Crystal record: HfSi4CGe4 (R3m)

This crystal was derived from SnSi4CGe4 (R3m; itself made from SiGe by substitution) by replacing Sn by Pb, then replacing Pb by Hf.

We optimised the atoms and lattice with plane-wave rev-vdW-DF2 in Quantum ESPRESSO, keeping the symmetry.

Computing times, on virtual CPUs of a shared server
Method | k-points | One run
rev-vdW-DF2 (Quantum ESPRESSO) | 10×10×10 | 9.3 min on 16 CPUs
MS2 (VASP) | 10×10×10 | not given
One run is the wall time to compute the 10-atom cell from scratch, at fixed geometry with those k-points, plus any analysis of its bands, orbitals and charges, which differs between methods.

A machine-learned potential finds that this structure, once disturbed, distorts and gains at least 57 meV per atom. The density of states is a broadened average over interpolated bands, and can be 20% or more from the value at the Fermi level itself. The formation energy's elemental references include diamond-cubic C.

Formation energy (eV/atom): rev-vdW-DF2 gives 0.276
Volume per atom (Å³): rev-vdW-DF2 gives 19.46
Density of states at E_F (states/eV per atom): rev-vdW-DF2 gives 0.45

It has no band gap in rev-vdW-DF2. The tight-binding model GFN1-xTB has no result, as it failed a test of convergence.

In rev-vdW-DF2 it is unstable against its elements.

The crystal is trigonal, R3m (No. 160, hexagonal axes), with a = 3.722 Å, c = 48.672 Å. Its sites are C 3a (0, 0, 0.8618); Si 3a (0, 0, 0.9973), 3a (0, 0, 0.5960), 3a (0, 0, 0.1942), 3a (0, 0, 0.3988); Ge 3a (0, 0, 0.6450), 3a (0, 0, 0.2440), 3a (0, 0, 0.4471), 3a (0, 0, 0.0465); Hf 3a (0, 0, 0.8193).